Crystal record: Li4Tl2Al2Se3S5 (P1)

This crystal was built from Li2TlAlSe4 (I-4) by replacing 62.5% of the Se by S in an ordered pattern.

How was it computed?
The geometry is from PBEsol (GPAW, 550 eV cutoff). Single-point runs followed with the hybrid HSE06 (VASP). Values from the machine-learned potential SevenNet-0 follow a separate relaxation.

Computing times, on virtual CPUs of a shared AMD EPYC server
Method | k-points | One run
PBEsol (GPAW) | 4×4×3 | 4.2 min on 4 CPUs
r2SCAN (VASP) | 4×4×3 | not given
SCAN+rVV10 (VASP) | 4×4×3 | not given
B1WC (VASP) | 2×2×2 | not given
HSE06 (VASP) | 2×2×2 | not given
SevenNet-0 | n/a | under 1 s on 1 CPU
One run is the wall time to compute the 16-atom cell from scratch, at fixed geometry with those k-points, plus any analysis of its bands, orbitals and charges, which differs between methods.

Spin-orbit coupling is left out of the properties listed below, though the crystal holds Tl. The formation energy's elemental references include the S8 molecule.

Where are the atoms?
The crystal is triclinic, P1 (No. 1), with a = 6.823 Å, b = 6.838 Å, c = 8.149 Å, α = 90.9°, β = 90.5°, γ = 107.0°. Its sites are Li (0.980, 0.995, 0.000), (0.482, 0.521, 0.501), (0.007, 0.495, 0.238), (0.516, 0.988, 0.750); Al (0.000, 0.498, 0.757), (0.509, 0.998, 0.250); S (0.346, 0.621, 0.750), (0.854, 0.120, 0.245), (0.382, 0.653, 0.252), (0.884, 0.152, 0.758), (0.891, 0.625, 0.987); Se (0.368, 0.098, 0.007), (0.868, 0.600, 0.509), (0.406, 0.137, 0.495); Tl (0.502, 0.497, 0.999), (0.005, 0.002, 0.501).

What does the calculation predict?
Property | Method and value
Band gap (eV) | PBEsol gives 1.75, HSE06 gives 2.72
Formation energy (eV/atom) | PBEsol gives −0.914, SevenNet-0 gives −0.921
Volume per atom (Å³) | PBEsol gives 22.72, SevenNet-0 gives 23.67
Harmonic-mean electron mass (m_e) | PBEsol gives 0.320
Harmonic-mean hole mass (m_e) | PBEsol gives 0.54

In PBEsol the gap is direct in this ordered cell; the valence edge is mainly Se p and S p.